Relaxed structures: In5GaN3As3

The amount of Ge in In5GaN3As3 was varied, by putting it in place of one In atom (3-fold site) in cells of 36 and 12 atoms. In each cell the atoms and the lattice relaxed.

In5GaN3As3 (P31m), relaxed in r2SCAN (VASP):
{"group": "P31m", "cell": {"a": 6.618, "c": 6.531}, "sites": [["As", "1a", 0, 0, 0.3346], ["As", "2b", "1/3", "2/3", 0.3708], ["Ga", "1a", 0, 0, 0.9547], ["In", "2b", "1/3", "2/3", 0.9647], ["In", "3c", 0, 0.3198, 0.5491], ["N", "3c", 0, 0.3057, 0.8807]]}

Ge substituting for In (3-fold site) in In5GaN3As3 (P31m), 6.67% Ge, relaxed in LDA (VASP):
{"group": "R3", "cell": {"a": 11.256, "c": 19.449}, "sites": [["As", "3a", 0, 0, 0.2361], ["As", "3a", 0, 0, 0.5574], ["As", "3a", 0, 0, 0.9008], ["As", "9b", 0.0017, 0.3314, 0.2341], ["As", "9b", 0.0019, 0.6677, 0.5558], ["Ga", "9b", 0.006, 0.6694, 0.7625], ["Ge", "3a", 0, 0, 0.4244], ["In", "3a", 0, 0, 0.0998], ["In", "3a", 0, 0, 0.7656], ["In", "9b", 0.0001, 0.3348, 0.766], ["In", "9b", 0.2103, 0.772, 0.9641], ["In", "9b", 0.2155, 0.7692, 0.2944], ["In", "9b", 0.216, 0.7764, 0.629], ["N", "9b", 0.1946, 0.7778, 0.0724], ["N", "9b", 0.2028, 0.7671, 0.4046], ["N", "9b", 0.2081, 0.7729, 0.739]]}

Ge substituting for In (3-fold site) in In5GaN3As3 (P31m), 20% Ge, relaxed in LDA (VASP):
12
Lattice="5.6062 -3.2368 0 0 6.4735 0 0 0 6.4748" pbc="T T T"
As 0 4.316 2.177
As 1.869 1.079 2.258
As 3.737 -2.158 2.392
In 3.779 0.061 3.623
In 1.795 3.242 3.623
In 0.032 6.407 3.623
N 4.003 -0.003 5.728
N 5.471 3.009 5.728
N 1.739 3.468 5.728
Ge 1.869 1.079 6.107
Ga 0 4.316 6.176
In 3.737 -2.158 6.252

Ge substituting for In (3-fold site) in In5GaN3As3 (P31m), 20% Ge, relaxed in r2SCAN (VASP):
12
Lattice="5.7107 -3.2971 0 0 6.5942 0 0 0 6.5262" pbc="T T T"
As 0 4.396 2.196
As 1.904 1.099 2.314
As 3.807 -2.198 2.413
In 3.863 0.053 3.641
In 1.83 3.319 3.641
In 0.018 6.519 3.641
N 4.103 -0.02 5.761
N 5.545 3.05 5.761
N 1.773 3.564 5.761
Ge 1.904 1.099 6.194
Ga 0 4.396 6.22
In 3.807 -2.198 6.296
